Relaxed structures: CdSO4

In CdSO4, every Cd atom was replaced by Ca, Cu, Hg or Pb. Each began in the structure of CdSO4, and the atoms and the lattice relaxed within its symmetry.

CaSO4 (Pmn21), relaxed in PBEsol:
{"group": "Pmn2_1", "cell": {"a": 6.867, "b": 4.74, "c": 4.704}, "sites": [["Ca", "2a", 0, 0.1446, 0.2333], ["O", "2a", 0, 0.3576, 0.6676], ["O", "2a", 0, 0.6886, 0.0478], ["O", "4b", 0.1735, 0.806, 0.6075], ["S", "2a", 0, 0.6634, 0.7321]]}

CuSO4 (Pmn21), spin-polarized, relaxed in PBEsol:
{"group": "Pmn2_1", "cell": {"a": 5.448, "b": 5.045, "c": 4.798}, "sites": [["Cu", "2a", 0, 0.0434, 0.3288], ["O", "2a", 0, 0.409, 0.6137], ["O", "2a", 0, 0.6921, 0.027], ["O", "4b", 0.2146, 0.8397, 0.6002], ["S", "2a", 0, 0.6745, 0.7256]]}

HgSO4 (Pmn21), relaxed in PBEsol:
{"group": "Pmn2_1", "cell": {"a": 6.565, "b": 4.82, "c": 4.87}, "sites": [["Hg", "2a", 0, 0.1802, 0.2447], ["O", "2a", 0, 0.3771, 0.6764], ["O", "2a", 0, 0.7145, 0.0367], ["O", "4b", 0.1793, 0.8202, 0.6016], ["S", "2a", 0, 0.6797, 0.7345]]}

PbSO4 (Pmn21), relaxed in PBEsol:
{"group": "Pmn2_1", "cell": {"a": 7.331, "b": 4.916, "c": 4.964}, "sites": [["O", "2a", 0, 0.3821, 0.6967], ["O", "2a", 0, 0.7279, 0.0296], ["O", "4b", 0.1628, 0.8102, 0.6019], ["Pb", "2a", 0, 0.1784, 0.234], ["S", "2a", 0, 0.6832, 0.7315]]}

HgSO4 (Pmn21), held on the lattice of CdSO4, relaxed in PBEsol:
{"group": "Pmn2_1", "cell": {"a": 6.519, "b": 4.736, "c": 4.768}, "sites": [["Hg", "2a", 0, 0.1792, 0.2457], ["O", "2a", 0, 0.3638, 0.6847], ["O", "2a", 0, 0.7148, 0.0417], ["O", "4b", 0.1799, 0.8113, 0.5947], ["S", "2a", 0, 0.6737, 0.7341]]}
